Relaxed structures: RuTiS4

In RuTiS4 at 2.5 GPa, every Ti atom was replaced by Ge, Zr or Pb. Each began in the structure of RuTiS4, and the atoms and the lattice relaxed at 2.5 GPa within its symmetry.

RuTiS4 (Cmmm), at 2.5 GPa, relaxed in PBE (VASP):
{"group": "Cmmm", "cell": {"a": 7.871, "b": 7.927, "c": 3.512}, "sites": [["Ru", "2c", 0, 0.5, 0.5], ["S", "4g", 0.1915, 0.5, 0], ["S", "4j", 0, 0.2014, 0.5], ["Ti", "2a", 0, 0, 0]]}

RuGeS4 (Cmmm), at 2.5 GPa, relaxed in PBEsol (Quantum ESPRESSO):
{"group": "Cmmm", "cell": {"a": 7.541, "b": 7.628, "c": 3.667}, "sites": [["Ge", "2a", 0, 0, 0], ["Ru", "2c", 0, 0.5, 0.5], ["S", "4g", 0.1858, 0.5, 0], ["S", "4j", 0, 0.1949, 0.5]]}

RuGeS4 (Cmmm), at 2.5 GPa, relaxed in PBE (CP2K):
{"group": "Cmmm", "cell": {"a": 7.701, "b": 7.76, "c": 3.689}, "sites": [["Ge", "2a", 0, 0, 0], ["Ru", "2c", 0, 0.5, 0.5], ["S", "4g", 0.1859, 0.5, 0], ["S", "4j", 0, 0.196, 0.5]]}

RuZrS4 (Cmmm), at 2.5 GPa, relaxed in PBEsol (Quantum ESPRESSO):
{"group": "Cmmm", "cell": {"a": 8.021, "b": 8.137, "c": 3.558}, "sites": [["Ru", "2c", 0, 0.5, 0.5], ["S", "4g", 0.1821, 0.5, 0], ["S", "4j", 0, 0.2116, 0.5], ["Zr", "2a", 0, 0, 0]]}

RuZrS4 (Cmmm), at 2.5 GPa, relaxed in PBE (CP2K):
{"group": "Cmmm", "cell": {"a": 8.108, "b": 8.221, "c": 3.601}, "sites": [["Ru", "2c", 0, 0.5, 0.5], ["S", "4g", 0.1822, 0.5, 0], ["S", "4j", 0, 0.2094, 0.5], ["Zr", "2a", 0, 0, 0]]}

RuPbS4 (Cmmm), at 2.5 GPa, relaxed in PBEsol (Quantum ESPRESSO):
{"group": "Cmmm", "cell": {"a": 8.005, "b": 8.104, "c": 3.85}, "sites": [["Pb", "2a", 0, 0, 0], ["Ru", "2c", 0, 0.5, 0.5], ["S", "4g", 0.1669, 0.5, 0], ["S", "4j", 0, 0.2146, 0.5]]}

RuPbS4 (Cmmm), at 2.5 GPa, relaxed in PBE (VASP):
{"group": "Cmmm", "cell": {"a": 8.167, "b": 8.246, "c": 3.88}, "sites": [["Pb", "2a", 0, 0, 0], ["Ru", "2c", 0, 0.5, 0.5], ["S", "4g", 0.1662, 0.5, 0], ["S", "4j", 0, 0.2164, 0.5]]}
